Relaxed structures: CaGe2O5

In CaGe2O5, one O atom in 20 (site 1 of 4) was replaced by H, As or Br. All runs used one cell of 32 atoms, in which the atoms and the lattice relaxed.

CaGe2O5 (Pbam), relaxed in vdW-DF3-opt1 (Quantum ESPRESSO):
{"group": "Pbam", "cell": {"a": 7.307, "b": 8.324, "c": 5.751}, "sites": [["Ca", "4g", 0.1336, 0.3335, 0], ["Ge", "4e", 0, 0, 0.2458], ["Ge", "4h", 0.1078, 0.647, 0.5], ["O", "4f", 0, 0.5, 0.2902], ["O", "4g", 0.1599, 0.0558, 0], ["O", "4h", 0.1553, 0.0739, 0.5], ["O", "8i", 0.108, 0.7922, 0.2568]]}

H substituting for O (site 1 of 4) in CaGe2O5 (Pbam), 1 in 20, spin-polarized, relaxed in r2SCAN (VASP):
32
Lattice="0.0019 -0.0039 5.7511 7.2404 0.0172 0.0024 0.0208 8.4347 -0.0057" pbc="T T T"
O 4.782 3.798 0.008
O 2.462 4.678 0.006
Ge 0.005 0.007 1.379
Ge 3.618 4.239 1.427
O 0.84 6.765 1.415
O 6.445 1.711 1.475
O 2.858 2.483 1.498
O 4.399 5.986 1.495
O 3.637 0.022 1.671
H 7.171 3.947 1.763
O 1.137 0.621 2.863
Ge 2.853 1.241 2.864
Ge 6.473 2.95 2.886
O 4.779 3.656 2.865
O 2.478 4.808 2.874
Ge 0.751 5.552 2.902
Ge 4.427 7.221 2.864
O 6.148 7.829 2.86
O 3.629 0.014 4.06
O 7.248 4.185 4.096
O 6.457 1.744 4.247
O 2.894 2.473 4.244
O 4.388 5.986 4.244
Ge 0.007 0.007 4.312
Ge 3.626 4.235 4.323
O 0.825 6.728 4.284
O 1.159 0.494 5.711
Ca 4.583 1.429 5.744
Ca 1.005 2.763 5.7
Ca 6.277 5.681 5.716
Ca 2.702 7.046 5.74
O 6.108 7.987 5.708

H substituting for O (site 1 of 4) in CaGe2O5 (Pbam), 1 in 20, spin-polarized, relaxed in PBEsol (Quantum ESPRESSO):
32
Lattice="0.0015 -0.0032 5.7558 7.2541 0.0056 0.002 0.0073 8.4134 -0.0046" pbc="T T T"
O 4.796 3.773 0.008
O 2.456 4.661 0.007
Ge 0.003 0.005 1.373
O 6.464 1.714 1.449
Ge 3.623 4.217 1.425
O 0.808 6.722 1.405
O 2.856 2.462 1.483
O 4.406 5.966 1.482
O 3.639 0.01 1.662
H 7.21 4.023 1.797
O 1.131 0.623 2.861
Ge 2.856 1.232 2.866
Ge 6.488 2.929 2.895
O 4.78 3.627 2.871
O 2.484 4.793 2.877
Ge 0.747 5.523 2.901
Ge 4.419 7.193 2.865
O 6.148 7.792 2.859
O 3.634 0.005 4.069
O 7.25 4.179 4.127
Ge 0.006 0.004 4.315
O 6.462 1.731 4.27
O 2.888 2.452 4.263
Ge 3.629 4.215 4.331
O 4.388 5.97 4.262
O 0.812 6.701 4.295
O 1.171 0.488 5.713
Ca 4.593 1.416 5.747
Ca 1.007 2.754 5.698
Ca 6.264 5.665 5.704
Ca 2.683 7.016 5.744
O 6.093 7.954 5.709

As substituting for O (site 1 of 4) in CaGe2O5 (Pbam), 1 in 20, spin-polarized, relaxed in r2SCAN (VASP):
32
Lattice="0 0 5.8641 7.5137 0.0788 0 0.0886 8.4205 0" pbc="T T T"
O 1.129 0.503 0.034
Ca 4.8 1.426 0.031
Ca 2.802 7.073 0.031
O 6.473 7.997 0.034
As 0.044 4.21 1.43
Ge 3.801 4.25 1.447
Ge 0 0 1.488
O 3.049 2.496 1.519
O 4.553 6.003 1.519
O 3.757 0.039 1.705
O 6.478 1.566 1.709
O 1.124 6.933 1.709
Ge 2.966 1.251 2.903
Ge 4.637 7.249 2.903
O 1.166 0.81 3.041
Ge 6.648 2.92 3.041
O 4.963 3.705 2.968
O 2.639 4.795 2.968
Ge 0.954 5.579 3.041
O 6.436 7.689 3.041
O 3.757 0.039 4.112
O 0.044 4.21 4.203
O 3.157 2.469 4.29
O 4.445 6.03 4.29
O 6.67 1.769 4.435
Ge 3.801 4.25 4.404
O 0.933 6.73 4.435
Ge 0 0 4.471
Ca 1.278 2.701 5.454
Ca 6.325 5.798 5.454
O 4.951 3.818 5.857
O 2.651 4.682 5.857

As substituting for O (site 1 of 4) in CaGe2O5 (Pbam), 1 in 20, spin-polarized, relaxed in PBEsol (Quantum ESPRESSO):
32
Lattice="0 0 5.8316 7.5301 0.0833 0 0.0937 8.4323 0" pbc="T T T"
O 1.139 0.508 0.036
Ca 4.809 1.433 0.028
Ca 2.814 7.083 0.028
O 6.485 8.008 0.036
As 0.047 4.216 1.419
Ge 3.812 4.258 1.44
Ge 0 0 1.483
O 3.067 2.491 1.49
O 4.556 6.024 1.49
O 3.765 0.042 1.674
O 6.468 1.566 1.689
O 1.155 6.949 1.689
Ge 2.973 1.254 2.88
Ge 4.651 7.262 2.88
O 1.157 0.83 3.016
Ge 6.658 2.907 3.017
O 4.972 3.713 2.954
O 2.652 4.803 2.954
Ge 0.966 5.609 3.017
O 6.467 7.685 3.016
O 3.765 0.042 4.094
O 0.047 4.216 4.203
O 3.163 2.464 4.28
O 4.46 6.052 4.28
O 6.678 1.777 4.431
Ge 3.812 4.258 4.384
O 0.946 6.739 4.431
Ge 0 0 4.451
Ca 1.303 2.696 5.434
Ca 6.32 5.82 5.434
O 4.974 3.823 5.826
O 2.649 4.692 5.826

Br substituting for O (site 1 of 4) in CaGe2O5 (Pbam), 1 in 20, relaxed in r2SCAN (VASP):
32
Lattice="0 0 5.8513 7.6508 0.0353 0 0.0399 8.4445 0" pbc="T T T"
Ca 4.899 1.413 0.038
Ca 2.792 7.067 0.038
O 1.142 0.481 0.178
O 6.549 7.998 0.178
Br 0.02 4.222 1.251
Ge 3.845 4.24 1.359
O 3.133 2.473 1.46
O 4.557 6.007 1.46
Ge 0 0 1.639
O 3.825 0.018 1.667
O 6.626 1.625 1.791
O 1.064 6.855 1.791
Ge 3.014 1.224 2.86
O 5.052 3.729 2.91
O 2.639 4.75 2.91
Ge 4.676 7.256 2.86
O 1.206 0.788 3.058
Ge 6.657 2.877 3.102
Ge 1.033 5.603 3.102
O 6.485 7.691 3.058
O 0.02 4.222 3.971
O 3.825 0.018 4.081
O 3.232 2.451 4.234
O 4.458 6.028 4.234
Ge 3.845 4.24 4.333
O 6.827 1.783 4.531
O 0.864 6.696 4.531
Ge 0 0 4.599
Ca 1.374 2.654 5.439
Ca 6.317 5.826 5.439
O 5.008 3.817 5.76
O 2.682 4.663 5.76

Br substituting for O (site 1 of 4) in CaGe2O5 (Pbam), 1 in 20, relaxed in PBEsol (Quantum ESPRESSO):
32
Lattice="0 0 5.8495 7.6363 0.0303 0 0.0343 8.4385 0" pbc="T T T"
Ca 4.887 1.413 0.04
Ca 2.784 7.056 0.04
O 1.152 0.483 0.168
O 6.519 7.985 0.168
Br 0.017 4.219 1.247
O 3.117 2.461 1.446
Ge 3.835 4.234 1.358
O 4.553 6.007 1.446
Ge 0 0 1.627
O 3.818 0.015 1.655
O 6.601 1.62 1.776
O 1.069 6.849 1.776
Ge 3.008 1.221 2.859
O 5.039 3.721 2.908
O 2.632 4.748 2.908
Ge 4.663 7.248 2.859
O 1.189 0.796 3.059
Ge 6.648 2.864 3.102
Ge 1.023 5.604 3.102
O 6.482 7.673 3.059
O 0.017 4.219 3.984
O 3.818 0.015 4.086
O 3.216 2.441 4.25
Ge 3.835 4.234 4.335
O 4.455 6.028 4.25
O 6.808 1.779 4.544
O 0.862 6.69 4.544
Ge 0 0 4.588
Ca 1.37 2.65 5.444
Ca 6.301 5.819 5.444
O 5.008 3.806 5.76
O 2.662 4.663 5.76

Br substituting for O (site 1 of 4) in CaGe2O5 (Pbam), 1 in 20, relaxed in vdW-DF3-opt1 (Quantum ESPRESSO):
32
Lattice="0 0 5.8644 7.627 0.0318 0 0.0359 8.456 0" pbc="T T T"
Ca 4.87 1.415 0.037
Ca 2.793 7.073 0.037
O 1.157 0.489 0.172
O 6.506 7.998 0.172
Br 0.018 4.228 1.254
O 3.107 2.468 1.442
Ge 3.831 4.244 1.354
O 4.556 6.02 1.442
Ge 0 0 1.631
O 3.814 0.016 1.66
O 6.574 1.619 1.78
O 1.088 6.869 1.78
Ge 3.004 1.227 2.867
O 5.033 3.734 2.914
O 2.63 4.754 2.914
Ge 4.658 7.26 2.867
O 1.183 0.813 3.067
Ge 6.638 2.868 3.109
Ge 1.025 5.62 3.109
O 6.48 7.675 3.067
O 0.018 4.228 4.002
O 3.814 0.016 4.101
O 3.215 2.445 4.265
Ge 3.831 4.244 4.345
O 4.448 6.043 4.265
Ge 0 0 4.607
O 6.79 1.787 4.562
O 0.873 6.7 4.562
Ca 1.36 2.659 5.451
Ca 6.303 5.828 5.451
O 5.01 3.813 5.771
O 2.653 4.675 5.771
